Computed properties of MnFeCo3Ni3 (Amm2)

The starting structure is that of MnNi3 (Pm-3m), with 1/2 of the Ni replaced by Co and 1/2 of the Mn replaced by Fe in one ordered arrangement.

Method
Structure relaxed by PBEsol in the program VASP. Also run on that structure: r2SCAN (VASP) and rMS-RPBEl (VASP). Relaxed separately: the machine-learned potential PET-OMat-S.

Computing times, on virtual CPUs of a shared AMD EPYC server
Method | k-points | One run
PBEsol (VASP) | 10×7×7 | not given
r2SCAN (VASP) | 10×7×7 | not given
rMS-RPBEl (VASP) | 10×7×7 | not given
PET-OMat-S | n/a | 1.1 s on 1 CPU
PBEsol+DMFT (w2dynamics) | 12×8×8 | 25 min on 16 CPUs
One run is the wall time to compute the 8-atom cell from scratch, at fixed geometry with those k-points, plus any analysis of its bands, orbitals and charges, which differs between methods. DMFT's k-points and times are for primitive cells, which can have fewer atoms, and one run covers its bands and all the iterations of its loop.

The formation energy's elemental references include antiferromagnetic fcc Mn. rMS-RPBEl is a regularised meta-GGA “made simple”, meant for molecules on metals. The density of states is a broadened average over interpolated bands, and can be 20% or more from the value at the Fermi level itself. The spins were started parallel, and another order may lie lower.

Properties
Property | Method and value
Formation energy (eV/atom) | PBEsol gives −0.007, PET-OMat-S gives −0.034
Spin moment per atom (μB) | PBEsol gives 1.38, r2SCAN gives 1.68, rMS-RPBEl gives 1.59
Volume per atom (Å³) | PBEsol gives 10.58, PET-OMat-S gives 11.09
Bulk modulus (GPa) | PET-OMat-S gives 168
Density of states at E_F (states/eV per atom) | PBEsol gives 1.23, r2SCAN gives 0.67, rMS-RPBEl gives 0.78

It has no band gap in PBEsol, and the states at the Fermi level are mainly Co d and Ni d. Dynamical mean-field theory (PBEsol+DMFT in w2dynamics; U = 7.3 eV and J = 0.88 eV on Co d; U = 6.6 eV and J = 0.82 eV on Fe d; U = 6 eV and J = 0.76 eV on Mn d; U = 8.5 eV and J = 0.93 eV on Ni d) describes the paramagnet at 600 K. Such results depend on U and J. The paramagnet is a bad metal, in which d electrons of Mn and Fe scatter too strongly to form quasiparticles, so it has no mass enhancement. It has unscreened d moments of up to 2.9 μB.

Stability
At 0 K, PET-OMat-S finds no imaginary vibration in a supercell of 64 atoms.

Structure
The crystal is orthorhombic (Amm2). Its primitive cell in extended XYZ format, in Å:
8
Lattice="3.5033 0 0 0 3.4728 3.4797 0 -3.4728 3.4797" pbc="T T T"
Mn 0 0 3.469
Fe 0 0 0.02
Co 0 -1.722 1.744
Co 1.752 0 1.723
Co 0 1.722 1.744
Ni 1.752 0 5.226
Ni 1.752 -1.743 3.476
Ni 1.752 1.743 3.476